Relaxed structures: FeIr2Ni8

Films of FeIr2Ni8 with (110) faces were cut to different thicknesses. Each has the bulk's composition, and bare surfaces. Indices refer to the conventional cell of the ordered crystal (C2/m). The in-plane lattice was held at the bulk's, and all atoms relaxed.

The (110) surface of FeIr2Ni8 (C2/m), 3.4 Å film, spin-polarized, relaxed in PBEsol:
11
Lattice="5.6516 0 0 -1.7606 6.3863 0 0 0 16.1133" pbc="T T F"
Ni -0.094 6.362 6.679
Ni 3.373 5.336 6.895
Ir 1.062 4.268 7.196
Ni 4.542 3.138 7.46
Ni 2.181 1.982 7.855
Fe 0 0.991 8.057
Ni 3.47 -0.001 8.258
Ni -0.651 5.23 8.653
Ir 2.829 4.1 8.917
Ni 0.518 3.033 9.218
Ni 3.985 2.006 9.434

The (110) surface of FeIr2Ni8 (C2/m), 3.4 Å film, spin-polarized, relaxed in r2SCAN (doubtful):
11
Lattice="5.6695 0.0192 0 -1.7446 6.4626 0 0 0 16.1133" pbc="T T F"
Ni -0.086 6.441 6.677
Ni 3.41 5.422 6.876
Ir 1.074 4.331 7.194
Ni 4.582 3.174 7.483
Ni 2.199 2.006 7.875
Fe 0.003 1.004 8.057
Ni 3.477 0.02 8.238
Ni -0.65 5.316 8.631
Ir 2.857 4.158 8.919
Ni 0.521 3.067 9.237
Ni 4.018 2.049 9.437

The (110) surface of FeIr2Ni8 (C2/m), 6.8 Å film, spin-polarized, relaxed in PBEsol:
22
Lattice="5.6516 0 0 -1.7606 6.3863 0 0 0 19.5301" pbc="T T F"
Ni -0.098 6.358 6.673
Ni 3.351 5.296 6.899
Ir 1.04 4.248 7.162
Ni 4.546 3.106 7.522
Ni 2.208 2.044 7.763
Fe -0.012 1.005 8.029
Ni 3.429 0.002 8.313
Ni -0.621 5.244 8.703
Ir 2.798 4.129 8.955
Ni 0.533 3.014 9.337
Ni 3.945 2.011 9.613
Ni 1.707 0.962 9.917
Ni 3.358 6.346 10.193
Ir 1.093 5.23 10.576
Ni 4.512 4.115 10.827
Ni 2.223 2.971 11.217
Fe 0.012 1.968 11.501
Ni 3.444 0.929 11.767
Ni -0.655 6.254 12.008
Ir 2.851 5.112 12.368
Ni 0.54 4.063 12.632
Ni 3.989 3.001 12.857

The (110) surface of FeIr2Ni8 (C2/m), 6.8 Å film, spin-polarized, relaxed in r2SCAN (doubtful):
22
Lattice="5.6695 0.0192 0 -1.7446 6.4626 0 0 0 19.5301" pbc="T T F"
Ni -0.076 6.434 6.659
Ni 3.363 5.426 6.884
Ir 1.057 4.306 7.126
Ni 4.574 3.164 7.51
Ni 2.237 2.058 7.772
Fe -0.022 1.044 8.023
Ni 1.699 6.456 8.318
Ni -0.609 5.335 8.675
Ir 2.843 4.178 8.938
Ni 0.555 3.08 9.299
Ni 3.973 2.041 9.605
Ni 1.707 0.989 9.925
Ni 3.38 6.413 10.231
Ir 1.092 5.315 10.592
Ni 4.544 4.158 10.855
Ni 2.236 3.037 11.212
Fe 0.032 1.967 11.507
Ni 3.442 0.972 11.758
Ni -0.639 6.329 12.02
Ir 2.878 5.187 12.404
Ni 0.572 4.067 12.646
Ni 4.011 3.059 12.871

The (110) surface of FeIr2Ni8 (C2/m), 10.3 Å film, spin-polarized, relaxed in PBEsol:
33
Lattice="5.6516 0 0 -1.7606 6.3863 0 0 0 22.9469" pbc="T T F"
Ni -0.1 6.357 6.677
Ni 3.343 5.298 6.894
Ir 1.051 4.248 7.16
Ni 4.544 3.105 7.506
Ni 2.21 2.046 7.759
Fe -0.016 1.004 8.033
Ni 3.428 0.003 8.317
Ni -0.634 5.239 8.692
Ir 2.81 4.124 8.967
Ni 0.533 3.018 9.317
Ni 3.951 2.005 9.607
Ni 1.687 0.955 9.911
Ni 3.353 6.318 10.211
Ir 1.069 5.227 10.545
Ni -1.128 4.097 10.858
Ni 2.225 3.01 11.173
Fe 0 1.982 11.473
Ni 3.426 0.954 11.774
Ni -0.633 6.253 12.089
Ir 2.822 5.123 12.401
Ni 0.538 4.032 12.736
Ni 3.964 3.008 13.036
Ni 1.7 1.959 13.34
Ni 5.118 0.945 13.63
Ir 1.081 6.226 13.98
Ni -1.127 5.111 14.255
Ni 2.223 3.96 14.63
Fe 0.016 2.96 14.914
Ni 3.441 1.917 15.187
Ni 1.108 0.859 15.441
Ir 2.84 6.102 15.786
Ni 0.548 5.052 16.053
Ni 3.991 3.993 16.27

The (110) surface of FeIr2Ni8 (C2/m), 10.3 Å film, spin-polarized, relaxed in r2SCAN (doubtful):
33
Lattice="5.6695 0.0192 0 -1.7446 6.4626 0 0 0 22.9469" pbc="T T F"
Ni -0.065 6.439 6.651
Ni 3.366 5.428 6.872
Ir 1.061 4.31 7.116
Ni 4.575 3.181 7.5
Ni 2.238 2.066 7.755
Fe -0.024 1.061 7.994
Ni 1.702 6.466 8.32
Ni -0.62 5.341 8.659
Ir 2.838 4.188 8.942
Ni 0.562 3.079 9.287
Ni 3.972 2.051 9.595
Ni 1.695 0.982 9.908
Ni 3.386 6.412 10.208
Ir 1.078 5.31 10.545
Ni -1.112 4.138 10.853
Ni 2.242 3.057 11.182
Fe 0.007 2.007 11.473
Ni 3.441 0.977 11.765
Ni -0.619 6.34 12.094
Ir 2.861 5.187 12.402
Ni 0.553 4.084 12.739
Ni 3.988 3.052 13.039
Ni 1.711 1.983 13.352
Ni 5.121 0.955 13.66
Ir 1.1 6.309 14.005
Ni -1.111 5.136 14.288
Ni 2.236 4.031 14.627
Fe 0.037 2.954 14.953
Ni 3.445 1.968 15.191
Ni 1.108 0.853 15.447
Ir 2.877 6.187 15.831
Ni 0.572 5.069 16.075
Ni 4.003 4.057 16.296
